Relaxed structures: Hg3SSe2

Hydrostatic pressure was applied to Hg3SSe2. The atoms and the lattice relaxed at each pressure.

Hg3SSe2 (P3m1), relaxed in r2SCAN+D4 (our DFT code):
{"group": "P3m1", "cell": {"a": 4.292, "c": 21.094}, "sites": [["Hg", "1a", 0, 0, 0.1625], ["Hg", "1a", 0, 0, 0.5049], ["Hg", "1a", 0, 0, 0.8331], ["Hg", "1c", "2/3", "1/3", 0.3337], ["Hg", "1c", "2/3", "1/3", 0.676], ["Hg", "1c", "2/3", "1/3", 0.9907], ["S", "1a", 0, 0, 0.9553], ["S", "1c", "2/3", "1/3", 0.7974], ["Se", "1a", 0, 0, 0.2889], ["Se", "1a", 0, 0, 0.6311], ["Se", "1c", "2/3", "1/3", 0.118], ["Se", "1c", "2/3", "1/3", 0.46]]}

Hg3SSe2 (P3m1), relaxed in mBEEF (VASP):
{"group": "P3m1", "cell": {"a": 4.314, "c": 21.214}, "sites": [["Hg", "1a", 0, 0, 0.1629], ["Hg", "1a", 0, 0, 0.5044], ["Hg", "1a", 0, 0, 0.8333], ["Hg", "1c", "2/3", "1/3", 0.3337], ["Hg", "1c", "2/3", "1/3", 0.6747], ["Hg", "1c", "2/3", "1/3", 0.9922], ["S", "1a", 0, 0, 0.9554], ["S", "1c", "2/3", "1/3", 0.7963], ["Se", "1a", 0, 0, 0.2894], ["Se", "1a", 0, 0, 0.6304], ["Se", "1c", "2/3", "1/3", 0.1191], ["Se", "1c", "2/3", "1/3", 0.4599]]}

Hg3SSe2 (P3m1), relaxed in HISS (our DFT code):
{"group": "P3m1", "cell": {"a": 4.276, "c": 20.948}, "sites": [["Hg", "1a", 0, 0, 0.1627], ["Hg", "1a", 0, 0, 0.5042], ["Hg", "1a", 0, 0, 0.833], ["Hg", "1c", "2/3", "1/3", 0.3334], ["Hg", "1c", "2/3", "1/3", 0.6749], ["Hg", "1c", "2/3", "1/3", 0.9916], ["S", "1a", 0, 0, 0.9554], ["S", "1c", "2/3", "1/3", 0.7972], ["Se", "1a", 0, 0, 0.2894], ["Se", "1a", 0, 0, 0.6312], ["Se", "1c", "2/3", "1/3", 0.1186], ["Se", "1c", "2/3", "1/3", 0.4603]]}

Hg3SSe2 (P3m1), relaxed in HSE06 (VASP):
{"group": "P3m1", "cell": {"a": 4.313, "c": 21.168}, "sites": [["Hg", "1a", 0, 0, 0.1626], ["Hg", "1a", 0, 0, 0.5045], ["Hg", "1a", 0, 0, 0.8332], ["Hg", "1c", "2/3", "1/3", 0.3336], ["Hg", "1c", "2/3", "1/3", 0.6753], ["Hg", "1c", "2/3", "1/3", 0.9914], ["S", "1a", 0, 0, 0.9554], ["S", "1c", "2/3", "1/3", 0.7969], ["Se", "1a", 0, 0, 0.2893], ["Se", "1a", 0, 0, 0.6309], ["Se", "1c", "2/3", "1/3", 0.1186], ["Se", "1c", "2/3", "1/3", 0.4601]]}

Hg3SSe2 (P3m1), at 2 GPa, relaxed in r2SCAN (our DFT code):
{"group": "P3m1", "cell": {"a": 4.258, "c": 20.944}, "sites": [["Hg", "1a", 0, 0, 0.1625], ["Hg", "1a", 0, 0, 0.5051], ["Hg", "1a", 0, 0, 0.8331], ["Hg", "1c", "2/3", "1/3", 0.3338], ["Hg", "1c", "2/3", "1/3", 0.6762], ["Hg", "1c", "2/3", "1/3", 0.9906], ["S", "1a", 0, 0, 0.9553], ["S", "1c", "2/3", "1/3", 0.7976], ["Se", "1a", 0, 0, 0.2888], ["Se", "1a", 0, 0, 0.631], ["Se", "1c", "2/3", "1/3", 0.1177], ["Se", "1c", "2/3", "1/3", 0.4599]]}

Hg3SSe2 (P3m1), at 2 GPa, relaxed in PBEsol (our DFT code):
{"group": "P3m1", "cell": {"a": 4.224, "c": 20.762}, "sites": [["Hg", "1a", 0, 0, 0.1624], ["Hg", "1a", 0, 0, 0.5051], ["Hg", "1a", 0, 0, 0.833], ["Hg", "1c", "2/3", "1/3", 0.3338], ["Hg", "1c", "2/3", "1/3", 0.6764], ["Hg", "1c", "2/3", "1/3", 0.9903], ["S", "1a", 0, 0, 0.9553], ["S", "1c", "2/3", "1/3", 0.7978], ["Se", "1a", 0, 0, 0.2887], ["Se", "1a", 0, 0, 0.6312], ["Se", "1c", "2/3", "1/3", 0.1176], ["Se", "1c", "2/3", "1/3", 0.46]]}

Hg3SSe2 (P3m1), at 2 GPa, relaxed in LDA (GPAW):
{"group": "P3m1", "cell": {"a": 4.186, "c": 20.585}, "sites": [["Hg", "1a", 0, 0, 0.1625], ["Hg", "1a", 0, 0, 0.5051], ["Hg", "1a", 0, 0, 0.833], ["Hg", "1c", "2/3", "1/3", 0.3338], ["Hg", "1c", "2/3", "1/3", 0.6764], ["Hg", "1c", "2/3", "1/3", 0.9904], ["S", "1a", 0, 0, 0.9554], ["S", "1c", "2/3", "1/3", 0.7978], ["Se", "1a", 0, 0, 0.2887], ["Se", "1a", 0, 0, 0.6311], ["Se", "1c", "2/3", "1/3", 0.1176], ["Se", "1c", "2/3", "1/3", 0.4599]]}

Hg3SSe2 (P3m1), at 2 GPa, relaxed in r2SCAN+D4 (our DFT code):
{"group": "P3m1", "cell": {"a": 4.241, "c": 20.878}, "sites": [["Hg", "1a", 0, 0, 0.1625], ["Hg", "1a", 0, 0, 0.5052], ["Hg", "1a", 0, 0, 0.8331], ["Hg", "1c", "2/3", "1/3", 0.3339], ["Hg", "1c", "2/3", "1/3", 0.6764], ["Hg", "1c", "2/3", "1/3", 0.9905], ["S", "1a", 0, 0, 0.9553], ["S", "1c", "2/3", "1/3", 0.7977], ["Se", "1a", 0, 0, 0.2887], ["Se", "1a", 0, 0, 0.6311], ["Se", "1c", "2/3", "1/3", 0.1176], ["Se", "1c", "2/3", "1/3", 0.4599]]}

Hg3SSe2 (P3m1), at 2 GPa, relaxed in mBEEF (VASP):
{"group": "P3m1", "cell": {"a": 4.258, "c": 20.967}, "sites": [["Hg", "1a", 0, 0, 0.1631], ["Hg", "1a", 0, 0, 0.5045], ["Hg", "1a", 0, 0, 0.8333], ["Hg", "1c", "2/3", "1/3", 0.3339], ["Hg", "1c", "2/3", "1/3", 0.6749], ["Hg", "1c", "2/3", "1/3", 0.9921], ["S", "1a", 0, 0, 0.9554], ["S", "1c", "2/3", "1/3", 0.7965], ["Se", "1a", 0, 0, 0.2892], ["Se", "1a", 0, 0, 0.6303], ["Se", "1c", "2/3", "1/3", 0.1188], ["Se", "1c", "2/3", "1/3", 0.4598]]}

Hg3SSe2 (P3m1), at 2 GPa, relaxed in HISS (our DFT code):
{"group": "P3m1", "cell": {"a": 4.231, "c": 20.735}, "sites": [["Hg", "1a", 0, 0, 0.1627], ["Hg", "1a", 0, 0, 0.5044], ["Hg", "1a", 0, 0, 0.8329], ["Hg", "1c", "2/3", "1/3", 0.3336], ["Hg", "1c", "2/3", "1/3", 0.6752], ["Hg", "1c", "2/3", "1/3", 0.9913], ["S", "1a", 0, 0, 0.9554], ["S", "1c", "2/3", "1/3", 0.7974], ["Se", "1a", 0, 0, 0.2892], ["Se", "1a", 0, 0, 0.6312], ["Se", "1c", "2/3", "1/3", 0.1183], ["Se", "1c", "2/3", "1/3", 0.4602]]}

Hg3SSe2 (P3m1), at 4 GPa, relaxed in r2SCAN (our DFT code):
{"group": "P3m1", "cell": {"a": 4.212, "c": 20.761}, "sites": [["Hg", "1a", 0, 0, 0.1626], ["Hg", "1a", 0, 0, 0.5053], ["Hg", "1a", 0, 0, 0.8331], ["Hg", "1c", "2/3", "1/3", 0.334], ["Hg", "1c", "2/3", "1/3", 0.6766], ["Hg", "1c", "2/3", "1/3", 0.9904], ["S", "1a", 0, 0, 0.9553], ["S", "1c", "2/3", "1/3", 0.7978], ["Se", "1a", 0, 0, 0.2885], ["Se", "1a", 0, 0, 0.631], ["Se", "1c", "2/3", "1/3", 0.1173], ["Se", "1c", "2/3", "1/3", 0.4597]]}

Hg3SSe2 (P3m1), at 4 GPa, relaxed in PBEsol (our DFT code):
{"group": "P3m1", "cell": {"a": 4.18, "c": 20.579}, "sites": [["Hg", "1a", 0, 0, 0.1624], ["Hg", "1a", 0, 0, 0.5054], ["Hg", "1a", 0, 0, 0.833], ["Hg", "1c", "2/3", "1/3", 0.3339], ["Hg", "1c", "2/3", "1/3", 0.6768], ["Hg", "1c", "2/3", "1/3", 0.9901], ["S", "1a", 0, 0, 0.9553], ["S", "1c", "2/3", "1/3", 0.7981], ["Se", "1a", 0, 0, 0.2885], ["Se", "1a", 0, 0, 0.6312], ["Se", "1c", "2/3", "1/3", 0.1172], ["Se", "1c", "2/3", "1/3", 0.4599]]}

Hg3SSe2 (P3m1), at 4 GPa, relaxed in LDA (GPAW):
{"group": "P3m1", "cell": {"a": 4.147, "c": 20.422}, "sites": [["Hg", "1a", 0, 0, 0.1625], ["Hg", "1a", 0, 0, 0.5054], ["Hg", "1a", 0, 0, 0.833], ["Hg", "1c", "2/3", "1/3", 0.334], ["Hg", "1c", "2/3", "1/3", 0.6768], ["Hg", "1c", "2/3", "1/3", 0.9901], ["S", "1a", 0, 0, 0.9554], ["S", "1c", "2/3", "1/3", 0.7981], ["Se", "1a", 0, 0, 0.2884], ["Se", "1a", 0, 0, 0.6311], ["Se", "1c", "2/3", "1/3", 0.1172], ["Se", "1c", "2/3", "1/3", 0.4598]]}

Hg3SSe2 (P3m1), at 4 GPa, relaxed in r2SCAN+D4 (our DFT code):
{"group": "P3m1", "cell": {"a": 4.197, "c": 20.703}, "sites": [["Hg", "1a", 0, 0, 0.1626], ["Hg", "1a", 0, 0, 0.5054], ["Hg", "1a", 0, 0, 0.8331], ["Hg", "1c", "2/3", "1/3", 0.3341], ["Hg", "1c", "2/3", "1/3", 0.6768], ["Hg", "1c", "2/3", "1/3", 0.9903], ["S", "1a", 0, 0, 0.9553], ["S", "1c", "2/3", "1/3", 0.7979], ["Se", "1a", 0, 0, 0.2884], ["Se", "1a", 0, 0, 0.631], ["Se", "1c", "2/3", "1/3", 0.1172], ["Se", "1c", "2/3", "1/3", 0.4597]]}

Hg3SSe2 (P3m1), at 4 GPa, relaxed in mBEEF (VASP):
{"group": "P3m1", "cell": {"a": 4.21, "c": 20.77}, "sites": [["Hg", "1a", 0, 0, 0.1633], ["Hg", "1a", 0, 0, 0.5048], ["Hg", "1a", 0, 0, 0.8332], ["Hg", "1c", "2/3", "1/3", 0.3341], ["Hg", "1c", "2/3", "1/3", 0.6752], ["Hg", "1c", "2/3", "1/3", 0.992], ["S", "1a", 0, 0, 0.9553], ["S", "1c", "2/3", "1/3", 0.7966], ["Se", "1a", 0, 0, 0.289], ["Se", "1a", 0, 0, 0.6302], ["Se", "1c", "2/3", "1/3", 0.1184], ["Se", "1c", "2/3", "1/3", 0.4596]]}

Hg3SSe2 (P3m1), at 4 GPa, relaxed in HISS (our DFT code):
{"group": "P3m1", "cell": {"a": 4.191, "c": 20.556}, "sites": [["Hg", "1a", 0, 0, 0.1627], ["Hg", "1a", 0, 0, 0.5046], ["Hg", "1a", 0, 0, 0.8329], ["Hg", "1c", "2/3", "1/3", 0.3337], ["Hg", "1c", "2/3", "1/3", 0.6755], ["Hg", "1c", "2/3", "1/3", 0.9911], ["S", "1a", 0, 0, 0.9554], ["S", "1c", "2/3", "1/3", 0.7975], ["Se", "1a", 0, 0, 0.2891], ["Se", "1a", 0, 0, 0.6312], ["Se", "1c", "2/3", "1/3", 0.118], ["Se", "1c", "2/3", "1/3", 0.4601]]}

Hg3SSe2 (P3m1), at 8 GPa, relaxed in r2SCAN (our DFT code):
{"group": "P3m1", "cell": {"a": 4.133, "c": 20.492}, "sites": [["Hg", "1a", 0, 0, 0.1628], ["Hg", "1a", 0, 0, 0.5059], ["Hg", "1a", 0, 0, 0.8333], ["Hg", "1c", "2/3", "1/3", 0.3344], ["Hg", "1c", "2/3", "1/3", 0.6774], ["Hg", "1c", "2/3", "1/3", 0.9902], ["S", "1a", 0, 0, 0.9551], ["S", "1c", "2/3", "1/3", 0.798], ["Se", "1a", 0, 0, 0.2879], ["Se", "1a", 0, 0, 0.6308], ["Se", "1c", "2/3", "1/3", 0.1165], ["Se", "1c", "2/3", "1/3", 0.4594]]}

Hg3SSe2 (P3m1), at 8 GPa, relaxed in PBEsol (our DFT code):
{"group": "P3m1", "cell": {"a": 4.106, "c": 20.303}, "sites": [["Hg", "1a", 0, 0, 0.1625], ["Hg", "1a", 0, 0, 0.5059], ["Hg", "1a", 0, 0, 0.8331], ["Hg", "1c", "2/3", "1/3", 0.3343], ["Hg", "1c", "2/3", "1/3", 0.6776], ["Hg", "1c", "2/3", "1/3", 0.9897], ["S", "1a", 0, 0, 0.9552], ["S", "1c", "2/3", "1/3", 0.7985], ["Se", "1a", 0, 0, 0.2879], ["Se", "1a", 0, 0, 0.6311], ["Se", "1c", "2/3", "1/3", 0.1164], ["Se", "1c", "2/3", "1/3", 0.4595]]}

Hg3SSe2 (P3m1), at 8 GPa, relaxed in LDA (GPAW):
{"group": "P3m1", "cell": {"a": 4.078, "c": 20.17}, "sites": [["Hg", "1a", 0, 0, 0.1626], ["Hg", "1a", 0, 0, 0.5059], ["Hg", "1a", 0, 0, 0.8331], ["Hg", "1c", "2/3", "1/3", 0.3343], ["Hg", "1c", "2/3", "1/3", 0.6775], ["Hg", "1c", "2/3", "1/3", 0.9898], ["S", "1a", 0, 0, 0.9553], ["S", "1c", "2/3", "1/3", 0.7984], ["Se", "1a", 0, 0, 0.2879], ["Se", "1a", 0, 0, 0.631], ["Se", "1c", "2/3", "1/3", 0.1164], ["Se", "1c", "2/3", "1/3", 0.4595]]}

Hg3SSe2 (P3m1), at 8 GPa, relaxed in r2SCAN+D4 (our DFT code):
{"group": "P3m1", "cell": {"a": 4.119, "c": 20.452}, "sites": [["Hg", "1a", 0, 0, 0.1629], ["Hg", "1a", 0, 0, 0.5061], ["Hg", "1a", 0, 0, 0.8333], ["Hg", "1c", "2/3", "1/3", 0.3345], ["Hg", "1c", "2/3", "1/3", 0.6777], ["Hg", "1c", "2/3", "1/3", 0.9902], ["S", "1a", 0, 0, 0.955], ["S", "1c", "2/3", "1/3", 0.7981], ["Se", "1a", 0, 0, 0.2877], ["Se", "1a", 0, 0, 0.6308], ["Se", "1c", "2/3", "1/3", 0.1163], ["Se", "1c", "2/3", "1/3", 0.4593]]}

Hg3SSe2 (P3m1), at 8 GPa, relaxed in mBEEF (VASP):
{"group": "P3m1", "cell": {"a": 4.13, "c": 20.461}, "sites": [["Hg", "1a", 0, 0, 0.1634], ["Hg", "1a", 0, 0, 0.5052], ["Hg", "1a", 0, 0, 0.8333], ["Hg", "1c", "2/3", "1/3", 0.3344], ["Hg", "1c", "2/3", "1/3", 0.6759], ["Hg", "1c", "2/3", "1/3", 0.9918], ["S", "1a", 0, 0, 0.9552], ["S", "1c", "2/3", "1/3", 0.7969], ["Se", "1a", 0, 0, 0.2885], ["Se", "1a", 0, 0, 0.6301], ["Se", "1c", "2/3", "1/3", 0.1177], ["Se", "1c", "2/3", "1/3", 0.4593]]}

Hg3SSe2 (P3m1), at 8 GPa, relaxed in HSE06 (our DFT code):
{"group": "P3m1", "cell": {"a": 4.144, "c": 20.336}, "sites": [["Hg", "1a", 0, 0, 0.1627], ["Hg", "1a", 0, 0, 0.5048], ["Hg", "1a", 0, 0, 0.8327], ["Hg", "1c", "2/3", "1/3", 0.3338], ["Hg", "1c", "2/3", "1/3", 0.676], ["Hg", "1c", "2/3", "1/3", 0.9907], ["S", "1a", 0, 0, 0.9554], ["S", "1c", "2/3", "1/3", 0.7981], ["Se", "1a", 0, 0, 0.2888], ["Se", "1a", 0, 0, 0.6313], ["Se", "1c", "2/3", "1/3", 0.1175], ["Se", "1c", "2/3", "1/3", 0.4601]]}

Hg3SSe2 (P3m1), at 8 GPa, relaxed in HISS (our DFT code):
{"group": "P3m1", "cell": {"a": 4.123, "c": 20.271}, "sites": [["Hg", "1a", 0, 0, 0.1628], ["Hg", "1a", 0, 0, 0.5049], ["Hg", "1a", 0, 0, 0.8329], ["Hg", "1c", "2/3", "1/3", 0.3339], ["Hg", "1c", "2/3", "1/3", 0.676], ["Hg", "1c", "2/3", "1/3", 0.9908], ["S", "1a", 0, 0, 0.9553], ["S", "1c", "2/3", "1/3", 0.7978], ["Se", "1a", 0, 0, 0.2887], ["Se", "1a", 0, 0, 0.6311], ["Se", "1c", "2/3", "1/3", 0.1175], ["Se", "1c", "2/3", "1/3", 0.4599]]}
